Relaxed structures: GaB2N2P

In GaB2N2P, every Ga atom was replaced by Al or In. Each began in the structure of GaB2N2P, and the atoms and the lattice relaxed within its symmetry.

GaB2N2P (P3m1), unstable to distortion according to a learned potential, relaxed in r2SCAN (VASP):
{"group": "P3m1", "cell": {"a": 3.003, "c": 14.999}, "sites": [["B", "1a", 0, 0, 0.3399], ["B", "1a", 0, 0, 0.6628], ["B", "1c", "2/3", "1/3", 0.4821], ["B", "1c", "2/3", "1/3", 0.804], ["Ga", "1a", 0, 0, 0.0104], ["Ga", "1c", "2/3", "1/3", 0.1896], ["N", "1a", 0, 0, 0.2392], ["N", "1c", "2/3", "1/3", 0.0618], ["N", "1c", "2/3", "1/3", 0.376], ["N", "1c", "2/3", "1/3", 0.6975], ["P", "1a", 0, 0, 0.5324], ["P", "1a", 0, 0, 0.8543]]}

GaB2N2P (P3m1), unstable to distortion according to a learned potential, relaxed in PBEsol (VASP):
{"group": "P3m1", "cell": {"a": 2.989, "c": 14.983}, "sites": [["B", "1a", 0, 0, 0.3405], ["B", "1a", 0, 0, 0.6633], ["B", "1c", "2/3", "1/3", 0.4816], ["B", "1c", "2/3", "1/3", 0.8032], ["Ga", "1a", 0, 0, 0.0103], ["Ga", "1c", "2/3", "1/3", 0.1895], ["N", "1a", 0, 0, 0.2395], ["N", "1c", "2/3", "1/3", 0.0618], ["N", "1c", "2/3", "1/3", 0.376], ["N", "1c", "2/3", "1/3", 0.6972], ["P", "1a", 0, 0, 0.5327], ["P", "1a", 0, 0, 0.8543]]}

GaB2N2P (P3m1), unstable to distortion according to a learned potential, relaxed in BEEF-vdW (VASP):
{"group": "P3m1", "cell": {"a": 3.023, "c": 15.093}, "sites": [["B", "1a", 0, 0, 0.3407], ["B", "1a", 0, 0, 0.6623], ["B", "1c", "2/3", "1/3", 0.4825], ["B", "1c", "2/3", "1/3", 0.8031], ["Ga", "1a", 0, 0, 0.0098], ["Ga", "1c", "2/3", "1/3", 0.1902], ["N", "1a", 0, 0, 0.2403], ["N", "1c", "2/3", "1/3", 0.0618], ["N", "1c", "2/3", "1/3", 0.3769], ["N", "1c", "2/3", "1/3", 0.697], ["P", "1a", 0, 0, 0.5324], ["P", "1a", 0, 0, 0.8531]]}

GaB2N2P (P3m1), unstable to distortion according to a learned potential, relaxed in MN15 (VASP):
{"group": "P3m1", "cell": {"a": 2.978, "c": 14.955}, "sites": [["B", "1a", 0, 0, 0.3409], ["B", "1a", 0, 0, 0.6633], ["B", "1c", "2/3", "1/3", 0.4817], ["B", "1c", "2/3", "1/3", 0.803], ["Ga", "1a", 0, 0, 0.01], ["Ga", "1c", "2/3", "1/3", 0.1897], ["N", "1a", 0, 0, 0.2395], ["N", "1c", "2/3", "1/3", 0.0617], ["N", "1c", "2/3", "1/3", 0.376], ["N", "1c", "2/3", "1/3", 0.6971], ["P", "1a", 0, 0, 0.5328], ["P", "1a", 0, 0, 0.8543]]}

AlB2N2P (P3m1), unstable to distortion according to a learned potential, relaxed in r2SCAN (VASP):
{"group": "P3m1", "cell": {"a": 2.975, "c": 14.823}, "sites": [["Al", "1a", 0, 0, 0.0182], ["Al", "1c", "2/3", "1/3", 0.1903], ["B", "1a", 0, 0, 0.3361], ["B", "1a", 0, 0, 0.6636], ["B", "1c", "2/3", "1/3", 0.4798], ["B", "1c", "2/3", "1/3", 0.8058], ["N", "1a", 0, 0, 0.2335], ["N", "1c", "2/3", "1/3", 0.0638], ["N", "1c", "2/3", "1/3", 0.372], ["N", "1c", "2/3", "1/3", 0.6978], ["P", "1a", 0, 0, 0.5311], ["P", "1a", 0, 0, 0.8579]]}

AlB2N2P (P3m1), unstable to distortion according to a learned potential, relaxed in PBEsol (VASP):
{"group": "P3m1", "cell": {"a": 2.967, "c": 14.841}, "sites": [["Al", "1a", 0, 0, 0.0175], ["Al", "1c", "2/3", "1/3", 0.1905], ["B", "1a", 0, 0, 0.3372], ["B", "1a", 0, 0, 0.6639], ["B", "1c", "2/3", "1/3", 0.4795], ["B", "1c", "2/3", "1/3", 0.8045], ["N", "1a", 0, 0, 0.2347], ["N", "1c", "2/3", "1/3", 0.0639], ["N", "1c", "2/3", "1/3", 0.3725], ["N", "1c", "2/3", "1/3", 0.6973], ["P", "1a", 0, 0, 0.5315], ["P", "1a", 0, 0, 0.8572]]}

AlB2N2P (P3m1), unstable to distortion according to a learned potential, relaxed in BEEF-vdW (VASP):
{"group": "P3m1", "cell": {"a": 2.991, "c": 14.891}, "sites": [["Al", "1a", 0, 0, 0.0174], ["Al", "1c", "2/3", "1/3", 0.1905], ["B", "1a", 0, 0, 0.3366], ["B", "1a", 0, 0, 0.6634], ["B", "1c", "2/3", "1/3", 0.4801], ["B", "1c", "2/3", "1/3", 0.8054], ["N", "1a", 0, 0, 0.2341], ["N", "1c", "2/3", "1/3", 0.0636], ["N", "1c", "2/3", "1/3", 0.3726], ["N", "1c", "2/3", "1/3", 0.6977], ["P", "1a", 0, 0, 0.5313], ["P", "1a", 0, 0, 0.8574]]}

InB2N2P (P3m1), unstable to distortion according to a learned potential, relaxed in r2SCAN (VASP):
{"group": "P3m1", "cell": {"a": 3.116, "c": 15.83}, "sites": [["B", "1a", 0, 0, 0.3509], ["B", "1a", 0, 0, 0.6569], ["B", "1c", "2/3", "1/3", 0.4865], ["B", "1c", "2/3", "1/3", 0.7913], ["In", "1a", 0, 0, 0.9973], ["In", "1c", "2/3", "1/3", 0.195], ["N", "1a", 0, 0, 0.259], ["N", "1c", "2/3", "1/3", 0.0634], ["N", "1c", "2/3", "1/3", 0.3878], ["N", "1c", "2/3", "1/3", 0.6908], ["P", "1a", 0, 0, 0.534], ["P", "1a", 0, 0, 0.837]]}

InB2N2P (P3m1), unstable to distortion according to a learned potential, relaxed in PBEsol (VASP):
{"group": "P3m1", "cell": {"a": 3.096, "c": 15.817}, "sites": [["B", "1a", 0, 0, 0.3518], ["B", "1a", 0, 0, 0.6577], ["B", "1c", "2/3", "1/3", 0.4863], ["B", "1c", "2/3", "1/3", 0.7907], ["In", "1a", 0, 0, 0.9965], ["In", "1c", "2/3", "1/3", 0.1945], ["N", "1a", 0, 0, 0.2595], ["N", "1c", "2/3", "1/3", 0.0633], ["N", "1c", "2/3", "1/3", 0.3879], ["N", "1c", "2/3", "1/3", 0.6905], ["P", "1a", 0, 0, 0.5345], ["P", "1a", 0, 0, 0.8368]]}

InB2N2P (P3m1), unstable to distortion according to a learned potential, relaxed in BEEF-vdW (VASP):
{"group": "P3m1", "cell": {"a": 3.137, "c": 15.949}, "sites": [["B", "1a", 0, 0, 0.3518], ["B", "1a", 0, 0, 0.6565], ["B", "1c", "2/3", "1/3", 0.487], ["B", "1c", "2/3", "1/3", 0.7903], ["In", "1a", 0, 0, 0.9964], ["In", "1c", "2/3", "1/3", 0.1954], ["N", "1a", 0, 0, 0.2604], ["N", "1c", "2/3", "1/3", 0.0633], ["N", "1c", "2/3", "1/3", 0.3888], ["N", "1c", "2/3", "1/3", 0.6903], ["P", "1a", 0, 0, 0.5342], ["P", "1a", 0, 0, 0.8356]]}

AlB2N2P (P3m1), held on the lattice of GaB2N2P, relaxed in r2SCAN (VASP):
{"group": "P3m1", "cell": {"a": 3.003, "c": 14.999}, "sites": [["Al", "1a", 0, 0, 0.0187], ["Al", "1c", "2/3", "1/3", 0.1908], ["B", "1a", 0, 0, 0.3359], ["B", "1a", 0, 0, 0.6632], ["B", "1c", "2/3", "1/3", 0.4797], ["B", "1c", "2/3", "1/3", 0.8056], ["N", "1a", 0, 0, 0.2338], ["N", "1c", "2/3", "1/3", 0.0642], ["N", "1c", "2/3", "1/3", 0.3722], ["N", "1c", "2/3", "1/3", 0.6979], ["P", "1a", 0, 0, 0.5307], ["P", "1a", 0, 0, 0.8573]]}

AlB2N2P (P3m1), held on the lattice of GaB2N2P, relaxed in PBEsol (VASP):
{"group": "P3m1", "cell": {"a": 2.99, "c": 14.983}, "sites": [["Al", "1a", 0, 0, 0.0179], ["Al", "1c", "2/3", "1/3", 0.1908], ["B", "1a", 0, 0, 0.337], ["B", "1a", 0, 0, 0.6635], ["B", "1c", "2/3", "1/3", 0.4794], ["B", "1c", "2/3", "1/3", 0.8043], ["N", "1a", 0, 0, 0.2349], ["N", "1c", "2/3", "1/3", 0.0642], ["N", "1c", "2/3", "1/3", 0.3726], ["N", "1c", "2/3", "1/3", 0.6973], ["P", "1a", 0, 0, 0.5311], ["P", "1a", 0, 0, 0.8567]]}

AlB2N2P (P3m1), held on the lattice of GaB2N2P, relaxed in BEEF-vdW (VASP):
{"group": "P3m1", "cell": {"a": 3.024, "c": 15.093}, "sites": [["Al", "1a", 0, 0, 0.0179], ["Al", "1c", "2/3", "1/3", 0.1909], ["B", "1a", 0, 0, 0.3363], ["B", "1a", 0, 0, 0.6629], ["B", "1c", "2/3", "1/3", 0.48], ["B", "1c", "2/3", "1/3", 0.8052], ["N", "1a", 0, 0, 0.2345], ["N", "1c", "2/3", "1/3", 0.064], ["N", "1c", "2/3", "1/3", 0.3728], ["N", "1c", "2/3", "1/3", 0.6978], ["P", "1a", 0, 0, 0.5308], ["P", "1a", 0, 0, 0.8568]]}
